Relaxed structures: ZrV2O7

In ZrV2O7, one V atom in 8 was replaced by Ti or W. All runs used one cell of 40 atoms, in which the atoms and the lattice relaxed.

ZrV2O7 (Pa-3), relaxed in r2SCAN (VASP):
{"group": "Pa-3", "cell": {"a": 8.927}, "sites": [["O", "4b", 0, 0, 0.5], ["O", "24d", 0.0634, 0.7048, 0.4083], ["V", "8c", 0.1141, 0.6141, 0.8859], ["Zr", "4a", 0, 0, 0]]}

ZrV2O7 (Pa-3), relaxed in PBEsol (VASP):
{"group": "Pa-3", "cell": {"a": 8.92}, "sites": [["O", "4b", 0, 0, 0.5], ["O", "24d", 0.0636, 0.705, 0.41], ["V", "8c", 0.1139, 0.6139, 0.8861], ["Zr", "4a", 0, 0, 0]]}

Ti substituting for V in ZrV2O7 (Pa-3), 1 in 8, spin-polarized, relaxed in r2SCAN (VASP):
{"group": "R3", "cell": {"a": 12.691, "c": 15.441}, "sites": [["O", "3a", 0, 0, 0.5068], ["O", "9b", 0.0017, 0.5043, 0.5007], ["O", "9b", 0.0067, 0.6514, 0.057], ["O", "9b", 0.0131, 0.8718, 0.0783], ["O", "9b", 0.0199, 0.3367, 0.2732], ["O", "9b", 0.0231, 0.5818, 0.8778], ["O", "9b", 0.0629, 0.1513, 0.3458], ["O", "9b", 0.1103, 0.3656, 0.4528], ["O", "9b", 0.14, 0.0119, 0.9234], ["O", "9b", 0.1442, 0.0894, 0.6547], ["Ti", "3a", 0, 0, 0.3875], ["V", "3a", 0, 0, 0.6186], ["V", "9b", 0.0171, 0.2572, 0.8713], ["V", "9b", 0.0883, 0.6796, 0.7946], ["Zr", "3a", 0, 0, 0.0014], ["Zr", "9b", 0.1679, 0.337, 0.3322]]}

Ti substituting for V in ZrV2O7 (Pa-3), 1 in 8, spin-polarized, relaxed in PBEsol (VASP):
{"group": "R3", "cell": {"a": 12.683, "c": 15.444}, "sites": [["O", "3a", 0, 0, 0.5052], ["O", "9b", 0.0005, 0.5015, 0.5014], ["O", "9b", 0.0026, 0.6494, 0.0581], ["O", "9b", 0.0114, 0.8712, 0.0779], ["O", "9b", 0.0224, 0.3397, 0.2721], ["O", "9b", 0.0254, 0.5839, 0.8784], ["O", "9b", 0.063, 0.1528, 0.3472], ["O", "9b", 0.1128, 0.3674, 0.4524], ["O", "9b", 0.1398, 0.011, 0.9245], ["O", "9b", 0.1449, 0.0872, 0.6527], ["Ti", "3a", 0, 0, 0.386], ["V", "3a", 0, 0, 0.6169], ["V", "9b", 0.0158, 0.2567, 0.8715], ["V", "9b", 0.0901, 0.6818, 0.795], ["Zr", "3a", 0, 0, 0.0015], ["Zr", "9b", 0.1673, 0.3347, 0.3322]]}

W substituting for V in ZrV2O7 (Pa-3), 1 in 8, spin-polarized, relaxed in PBEsol (VASP):
{"group": "R3", "cell": {"a": 12.685, "c": 15.434}, "sites": [["O", "3a", 0, 0, 0.5019], ["O", "9b", 0.0083, 0.6498, 0.0607], ["O", "9b", 0.0109, 0.8705, 0.077], ["O", "9b", 0.0261, 0.3428, 0.2717], ["O", "9b", 0.0311, 0.5863, 0.8813], ["O", "9b", 0.0519, 0.1497, 0.3466], ["O", "9b", 0.1128, 0.3668, 0.4513], ["O", "9b", 0.1405, 0.0107, 0.924], ["O", "9b", 0.1432, 0.096, 0.6527], ["O", "9b", 0.1666, 0.833, 0.8339], ["V", "3a", 0, 0, 0.6191], ["V", "9b", 0.0151, 0.2578, 0.8713], ["V", "9b", 0.0904, 0.6818, 0.7953], ["W", "3a", 0, 0, 0.3846], ["Zr", "3a", 0, 0, 0.0002], ["Zr", "9b", 0.1698, 0.8287, 0.3323]]}
